Orthorhombic MnPt2Zn8 from first principles

The starting structure is a calculated one from the Alexandria database (agm005941096).

Structure relaxed by r2SCAN in our DFT code. Also run on that structure: the hybrid HSE06 (our DFT code). Relaxed separately: PBEsol (our DFT code).

Computing times, on virtual CPUs of a shared AMD EPYC server
Method | k-points | One run
r2SCAN (our DFT code) | 8×8×8 | 2 min on 2 CPUs
r2SCAN (GPAW) | 8×8×8 | not given
PBEsol (our DFT code) | 8×8×8 | 2.4 min on 1 CPU
r2SCAN+rVV10 (our DFT code) | 8×8×8 | 86 s on 2 CPUs
HSE06 (our DFT code) | 8×8×8 | 80 s on 16 CPUs
HISS (our DFT code) | 8×8×8 | 2.8 min on 16 CPUs
PBEsol+DMFT (w2dynamics) | 10×10×10 | not given
One run is the wall time to compute the 11-atom cell from scratch, at fixed geometry with those k-points, plus any analysis of its bands, orbitals and charges, which differs between methods. DMFT's k-points and times are for primitive cells, which can have fewer atoms, and one run covers its bands and all the iterations of its loop.

r2SCAN tends to overstate a metal's moments. The formation energy's elemental references include antiferromagnetic fcc Mn. HSE06 tends to make a metal's bands too wide and its moments too large, so a GGA is often nearer to measurement. The density of states is a broadened average over interpolated bands, and can be 20% or more from the value at the Fermi level itself. Bulk MnPt2Zn8 was computed with parallel spins. At its relaxed geometry under PBEsol, the lower of two antiparallel starts ends about 25 meV per magnetic atom lower, so the moment, gap and stability given are not the ground state's. That test may not hold for r2SCAN, which finds much larger moments.

Property | r2SCAN | HSE06 | PBEsol
Formation energy (eV/atom) | −0.310 | n/a | −0.237
Spin moment per atom (μB) | 0.32 | 0.35 | 0.25
Volume per atom (Å³) | 14.55 | n/a | 14.10
Density of states within 0.4 eV of E_F (states/eV per atom) | 0.31 | 0.25 | 0.39
Highest phonon at Γ (cm⁻¹) | n/a | n/a | 249

It has no band gap in r2SCAN. It has none in HSE06 or HISS either. Dynamical mean-field theory (PBEsol+DMFT in w2dynamics; U = 6 eV and J = 0.76 eV on Mn d) describes the paramagnet at 600 K. Such results depend on U and J. The paramagnet is a bad metal, in which d electrons of Mn scatter too strongly to form quasiparticles, so it has no mass enhancement. It has unscreened d moments of up to 2.8 μB.

At 0 K, the machine-learned potential SevenNet-l3i5 finds a vibration that is very soft or unstable.

{"space_group": "Immm (No. 71)", "abc_angstrom": [4.272, 7.119, 10.525], "angles": [90, 90, 90], "sites": [["Mn", "2a", 0, 0, 0], ["Zn", "4h", 0, 0.1836, 0.5], ["Zn", "4j", 0.5, 0, 0.1387], ["Zn", "8l", 0, 0.3071, 0.1433], ["Pt", "4i", 0, 0, 0.2787]]}